Relaxed structures: Ta3Ru5B2

In Ta3Ru5B2, one Ta atom in 12 (8-fold site) was replaced by Ti or Hf. All runs used one cell of 40 atoms, in which the atoms and the lattice relaxed.

Ta3Ru5B2 (P4/mbm), relaxed in PBE:
{"group": "P4/mbm", "cell": {"a": 9.446, "c": 3.009}, "sites": [["B", "4g", 0.1212, 0.6212, 0], ["Ru", "2c", 0, 0.5, 0.5], ["Ru", "8j", 0.0711, 0.7814, 0.5], ["Ta", "2a", 0, 0, 0], ["Ta", "4g", 0.1764, 0.3236, 0]]}

Ti substituting for Ta (8-fold site) in Ta3Ru5B2 (P4/mbm), 1 in 12, relaxed in PBE:
{"group": "P4/m", "cell": {"a": 9.412, "c": 6.026}, "sites": [["B", "4j", 0.1228, 0.6204, 0], ["B", "4k", 0.1244, 0.6199, 0.5], ["Ru", "4i", 0, 0.5, 0.2503], ["Ru", "8l", 0.0715, 0.7812, 0.2502], ["Ru", "8l", 0.2827, 0.5704, 0.2486], ["Ta", "1a", 0, 0, 0], ["Ta", "1b", 0, 0, 0.5], ["Ta", "1d", 0.5, 0.5, 0.5], ["Ta", "4j", 0.1774, 0.3245, 0], ["Ta", "4k", 0.1773, 0.3244, 0.5], ["Ti", "1c", 0.5, 0.5, 0]]}

Hf substituting for Ta (8-fold site) in Ta3Ru5B2 (P4/mbm), 1 in 12, relaxed in PBE:
{"group": "P4/m", "cell": {"a": 9.44, "c": 6.049}, "sites": [["B", "4j", 0.1225, 0.6209, 0], ["B", "4k", 0.1212, 0.6213, 0.5], ["Hf", "1c", 0.5, 0.5, 0], ["Ru", "4i", 0, 0.5, 0.2493], ["Ru", "8l", 0.0701, 0.7817, 0.2497], ["Ru", "8l", 0.2798, 0.5725, 0.2531], ["Ta", "1a", 0, 0, 0], ["Ta", "1b", 0, 0, 0.5], ["Ta", "1d", 0.5, 0.5, 0.5], ["Ta", "4j", 0.1769, 0.3238, 0], ["Ta", "4k", 0.1759, 0.3238, 0.5]]}
